Relaxed structures: GaAlPAs

In GaAlPAs, every P atom was replaced by N or Sb. Each began in the structure of GaAlPAs, and the atoms and the lattice relaxed within its symmetry.

GaAlPAs (R3m), relaxed in PBEsol+D3 (GPAW):
{"group": "R3m", "cell": {"a": 3.929, "c": 19.233}, "sites": [["Al", "3a", 0, 0, 0.0023], ["As", "3a", 0, 0, 0.6251], ["Ga", "3a", 0, 0, 0.4978], ["P", "3a", 0, 0, 0.1248]]}

GaAlPAs (R3m), relaxed in MS2 (VASP):
{"group": "R3m", "cell": {"a": 3.934, "c": 19.241}, "sites": [["Al", "3a", 0, 0, 0.9974], ["As", "3a", 0, 0, 0.3751], ["Ga", "3a", 0, 0, 0.5028], ["P", "3a", 0, 0, 0.8747]]}

GaAlNAs (R3m), relaxed in MS2 (VASP):
{"group": "R3m", "cell": {"a": 3.593, "c": 17.763}, "sites": [["Al", "3a", 0, 0, 0.0175], ["As", "3a", 0, 0, 0.6229], ["Ga", "3a", 0, 0, 0.4869], ["N", "3a", 0, 0, 0.1227]]}

GaAlSbAs (R3m), relaxed in PBEsol+D3 (GPAW):
{"group": "R3m", "cell": {"a": 4.15, "c": 20.392}, "sites": [["Al", "3a", 0, 0, 0.9948], ["As", "3a", 0, 0, 0.6256], ["Ga", "3a", 0, 0, 0.505], ["Sb", "3a", 0, 0, 0.1246]]}

GaAlSbAs (R3m), relaxed in MS2 (VASP):
{"group": "R3m", "cell": {"a": 4.165, "c": 20.533}, "sites": [["Al", "3a", 0, 0, 0.0054], ["As", "3a", 0, 0, 0.375], ["Ga", "3a", 0, 0, 0.4946], ["Sb", "3a", 0, 0, 0.875]]}
